Relaxed structures: GaAlN2

One point defect at a time was put into GaAlN2: N vacancy (site 6 of 6); Al vacancy (site 1 of 3). The perfect cell has 48 atoms. Its lattice was held, and the atoms relaxed.

A neutral N vacancy (site 6 of 6) in GaAlN2 (P3m1), 48-atom cell, spin-polarized, relaxed in PBEsol:
{"group": "P3m1", "cell": {"a": 6.294, "c": 15.281}, "sites": [["Al", "1a", 0, 0, 0.6647], ["Al", "1c", "2/3", "1/3", 0.1663], ["Al", "1c", "2/3", "1/3", 0.5008], ["Al", "3d", 0.1664, 0.3329, 0.5009], ["Al", "3d", 0.1669, 0.3338, 0.1666], ["Al", "3d", 0.5008, 0.0016, 0.6644], ["Ga", "1a", 0, 0, 0.0015], ["Ga", "1a", 0, 0, 0.3342], ["Ga", "1c", "2/3", "1/3", 0.8307], ["Ga", "3d", 0.0001, 0.5, 0.3345], ["Ga", "3d", 0.0005, 0.5002, 0.9997], ["Ga", "3d", 0.1597, 0.3194, 0.8282], ["N", "1a", 0, 0, 0.1298], ["N", "1a", 0, 0, 0.4631], ["N", "1c", "2/3", "1/3", 0.2913], ["N", "1c", "2/3", "1/3", 0.6247], ["N", "1c", "2/3", "1/3", 0.9584], ["N", "3d", 0.0001, 0.5001, 0.1289], ["N", "3d", 0.0003, 0.5001, 0.4633], ["N", "3d", 0.1659, 0.3318, 0.9575], ["N", "3d", 0.1661, 0.3322, 0.626], ["N", "3d", 0.1668, 0.3335, 0.2913], ["N", "3d", 0.5001, 0.0002, 0.7877]]}

A neutral Al vacancy (site 1 of 3) in GaAlN2 (P3m1), 48-atom cell, spin-polarized, relaxed in PBEsol:
{"group": "P3m1", "cell": {"a": 6.294, "c": 15.281}, "sites": [["Al", "1b", "1/3", "2/3", 0.499], ["Al", "1c", "2/3", "1/3", 0.6624], ["Al", "3d", 0.1671, 0.3342, 0.6625], ["Al", "3d", 0.3332, 0.1666, 0.501], ["Al", "3d", 0.3389, 0.1694, 0.1686], ["Ga", "1b", "1/3", "2/3", 0.8306], ["Ga", "1c", "2/3", "1/3", 0.3364], ["Ga", "1c", "2/3", "1/3", 0.9999], ["Ga", "3d", 0.1644, 0.3288, 0.3341], ["Ga", "3d", 0.1661, 0.3321, 0.0008], ["Ga", "3d", 0.3338, 0.1669, 0.8293], ["N", "1b", "1/3", "2/3", 0.3084], ["N", "1b", "1/3", "2/3", 0.6237], ["N", "1b", "1/3", "2/3", 0.9589], ["N", "1c", "2/3", "1/3", 0.129], ["N", "1c", "2/3", "1/3", 0.464], ["N", "1c", "2/3", "1/3", 0.7859], ["N", "3d", 0.1477, 0.2953, 0.1251], ["N", "3d", 0.1657, 0.3314, 0.4637], ["N", "3d", 0.1671, 0.3341, 0.7866], ["N", "3d", 0.3331, 0.1665, 0.6248], ["N", "3d", 0.3345, 0.1672, 0.9561], ["N", "3d", 0.3354, 0.1677, 0.2923]]}
